Relaxed structures: TiAu

A uniaxial stress strained TiAu along [001]. Positive strain is tensile. The atoms and the rest of the lattice relaxed, so that the only stress is the imposed one.

TiAu (P4/nmm), +0.8% uniaxial strain along [001], relaxed in rMS-RPBEl (VASP):
{"group": "P4/nmm", "origin": 2, "cell": {"a": 3.314, "c": 6.118}, "sites": [["Au", "2c", 0.25, 0.25, 0.3627], ["Ti", "2c", 0.25, 0.25, 0.8632]]}

TiAu (P4/nmm), +0.8% uniaxial strain along [001], relaxed in r2SCAN+SOC (our DFT code):
{"group": "P4/nmm", "origin": 2, "cell": {"a": 3.315, "c": 6.104}, "sites": [["Au", "2c", 0.25, 0.25, 0.3604], ["Ti", "2c", 0.25, 0.25, 0.8634]]}

TiAu (P4/nmm), +0.8% uniaxial strain along [001], relaxed in HSE06 (our DFT code):
{"group": "P4/nmm", "origin": 2, "cell": {"a": 3.286, "c": 6.201}, "sites": [["Au", "2c", 0.25, 0.25, 0.361], ["Ti", "2c", 0.25, 0.25, 0.866]]}

TiAu (P4/nmm), +0.8% uniaxial strain along [001], relaxed in HISS (our DFT code):
{"group": "P4/nmm", "origin": 2, "cell": {"a": 3.266, "c": 6.226}, "sites": [["Au", "2c", 0.25, 0.25, 0.3612], ["Ti", "2c", 0.25, 0.25, 0.8666]]}

TiAu (P4/nmm), +0.8% uniaxial strain along [001], relaxed in rev-vdW-DF2 (CP2K):
{"group": "P4/nmm", "origin": 2, "cell": {"a": 3.321, "c": 6.104}, "sites": [["Au", "2c", 0.25, 0.25, 0.3597], ["Ti", "2c", 0.25, 0.25, 0.8654]]}

TiAu (P4/nmm), +1.6% uniaxial strain along [001], relaxed in rMS-RPBEl (VASP):
{"group": "P4/nmm", "origin": 2, "cell": {"a": 3.305, "c": 6.166}, "sites": [["Au", "2c", 0.25, 0.25, 0.3624], ["Ti", "2c", 0.25, 0.25, 0.8635]]}

TiAu (P4/nmm), +1.6% uniaxial strain along [001], relaxed in r2SCAN+SOC (our DFT code):
{"group": "P4/nmm", "origin": 2, "cell": {"a": 3.306, "c": 6.152}, "sites": [["Au", "2c", 0.25, 0.25, 0.36], ["Ti", "2c", 0.25, 0.25, 0.8639]]}

TiAu (P4/nmm), +1.6% uniaxial strain along [001], relaxed in HSE06 (our DFT code):
{"group": "P4/nmm", "origin": 2, "cell": {"a": 3.277, "c": 6.25}, "sites": [["Au", "2c", 0.25, 0.25, 0.3606], ["Ti", "2c", 0.25, 0.25, 0.8667]]}

TiAu (P4/nmm), +1.6% uniaxial strain along [001], relaxed in HISS (our DFT code):
{"group": "P4/nmm", "origin": 2, "cell": {"a": 3.256, "c": 6.275}, "sites": [["Au", "2c", 0.25, 0.25, 0.3608], ["Ti", "2c", 0.25, 0.25, 0.8673]]}

TiAu (P4/nmm), +1.6% uniaxial strain along [001], relaxed in rev-vdW-DF2 (CP2K):
{"group": "P4/nmm", "origin": 2, "cell": {"a": 3.311, "c": 6.152}, "sites": [["Au", "2c", 0.25, 0.25, 0.3594], ["Ti", "2c", 0.25, 0.25, 0.8658]]}

TiAu (P4/nmm), +2.4% uniaxial strain along [001], relaxed in r2SCAN (our DFT code):
{"group": "P4/nmm", "origin": 2, "cell": {"a": 3.296, "c": 6.233}, "sites": [["Au", "2c", 0.25, 0.25, 0.3593], ["Ti", "2c", 0.25, 0.25, 0.8654]]}

TiAu (P4/nmm), +2.4% uniaxial strain along [001], relaxed in PBEsol (our DFT code):
{"group": "P4/nmm", "origin": 2, "cell": {"a": 3.276, "c": 6.159}, "sites": [["Au", "2c", 0.25, 0.25, 0.3601], ["Ti", "2c", 0.25, 0.25, 0.8659]]}

TiAu (P4/nmm), +2.4% uniaxial strain along [001], relaxed in LDA (VASP):
{"group": "P4/nmm", "origin": 2, "cell": {"a": 3.251, "c": 6.1}, "sites": [["Au", "2c", 0.25, 0.25, 0.3596], ["Ti", "2c", 0.25, 0.25, 0.8665]]}

TiAu (P4/nmm), +2.4% uniaxial strain along [001], relaxed in rMS-RPBEl (VASP):
{"group": "P4/nmm", "origin": 2, "cell": {"a": 3.295, "c": 6.215}, "sites": [["Au", "2c", 0.25, 0.25, 0.3621], ["Ti", "2c", 0.25, 0.25, 0.8636]]}

TiAu (P4/nmm), +2.4% uniaxial strain along [001], relaxed in r2SCAN+SOC (our DFT code):
{"group": "P4/nmm", "origin": 2, "cell": {"a": 3.296, "c": 6.201}, "sites": [["Au", "2c", 0.25, 0.25, 0.3597], ["Ti", "2c", 0.25, 0.25, 0.8644]]}

TiAu (P4/nmm), +2.4% uniaxial strain along [001], relaxed in HSE06 (our DFT code):
{"group": "P4/nmm", "origin": 2, "cell": {"a": 3.266, "c": 6.299}, "sites": [["Au", "2c", 0.25, 0.25, 0.3602], ["Ti", "2c", 0.25, 0.25, 0.8674]]}

TiAu (P4/nmm), +2.4% uniaxial strain along [001], relaxed in HISS (our DFT code):
{"group": "P4/nmm", "origin": 2, "cell": {"a": 3.246, "c": 6.325}, "sites": [["Au", "2c", 0.25, 0.25, 0.3604], ["Ti", "2c", 0.25, 0.25, 0.868]]}

TiAu (P4/nmm), +2.4% uniaxial strain along [001], relaxed in rev-vdW-DF2 (CP2K):
{"group": "P4/nmm", "origin": 2, "cell": {"a": 3.301, "c": 6.201}, "sites": [["Au", "2c", 0.25, 0.25, 0.3591], ["Ti", "2c", 0.25, 0.25, 0.8663]]}

TiAu (P4/nmm), +2.4% uniaxial strain along [001], other dimensions held, relaxed in r2SCAN (our DFT code):
{"group": "P4/nmm", "origin": 2, "cell": {"a": 3.325, "c": 6.233}, "sites": [["Au", "2c", 0.25, 0.25, 0.3592], ["Ti", "2c", 0.25, 0.25, 0.8645]]}

TiAu (P4/nmm), +2.4% uniaxial strain along [001], other dimensions held, relaxed in PBEsol (our DFT code):
{"group": "P4/nmm", "origin": 2, "cell": {"a": 3.305, "c": 6.159}, "sites": [["Au", "2c", 0.25, 0.25, 0.36], ["Ti", "2c", 0.25, 0.25, 0.865]]}

TiAu (P4/nmm), +2.4% uniaxial strain along [001], other dimensions held, relaxed in rMS-RPBEl (VASP):
{"group": "P4/nmm", "origin": 2, "cell": {"a": 3.324, "c": 6.215}, "sites": [["Au", "2c", 0.25, 0.25, 0.362], ["Ti", "2c", 0.25, 0.25, 0.8631]]}

TiAu (P4/nmm), +2.4% uniaxial strain along [001], other dimensions held, relaxed in r2SCAN+SOC (our DFT code):
{"group": "P4/nmm", "origin": 2, "cell": {"a": 3.325, "c": 6.201}, "sites": [["Au", "2c", 0.25, 0.25, 0.3596], ["Ti", "2c", 0.25, 0.25, 0.8635]]}

TiAu (P4/nmm), +2.4% uniaxial strain along [001], other dimensions held, relaxed in HSE06 (our DFT code):
{"group": "P4/nmm", "origin": 2, "cell": {"a": 3.296, "c": 6.299}, "sites": [["Au", "2c", 0.25, 0.25, 0.3602], ["Ti", "2c", 0.25, 0.25, 0.8665]]}

TiAu (P4/nmm), +2.4% uniaxial strain along [001], other dimensions held, relaxed in HISS (our DFT code):
{"group": "P4/nmm", "origin": 2, "cell": {"a": 3.276, "c": 6.325}, "sites": [["Au", "2c", 0.25, 0.25, 0.3604], ["Ti", "2c", 0.25, 0.25, 0.8672]]}

TiAu (P4/nmm), +2.4% uniaxial strain along [001], other dimensions held, relaxed in rev-vdW-DF2 (CP2K):
{"group": "P4/nmm", "origin": 2, "cell": {"a": 3.331, "c": 6.201}, "sites": [["Au", "2c", 0.25, 0.25, 0.3589], ["Ti", "2c", 0.25, 0.25, 0.8654]]}
